Relaxed structures: Mg2Zn2STe3

In Mg2Zn2STe3, every Mg atom was replaced by Be or Cd. Each began in the structure of Mg2Zn2STe3, and the atoms and the lattice relaxed within its symmetry.

Cd2Zn2STe3 (Cm), held on the lattice of Mg2Zn2STe3, relaxed in PBEsol (GPAW):
{"group": "Cm", "cell": {"a": 14.313, "b": 4.254, "c": 7.417, "beta": 100.56}, "sites": [["Cd", "2a", 0.1038, 0, 0.361], ["Cd", "2a", 0.3799, 0.5, 0.6059], ["S", "2a", 0.4258, 0.5, 0.2912], ["Te", "2a", 0.183, 0.5, 0.5679], ["Te", "2a", 0.196, 0, 0.064], ["Te", "2a", 0.4478, 0, 0.834], ["Zn", "2a", 0.1325, 0.5, 0.8828], ["Zn", "2a", 0.3812, 0, 0.1432]]}
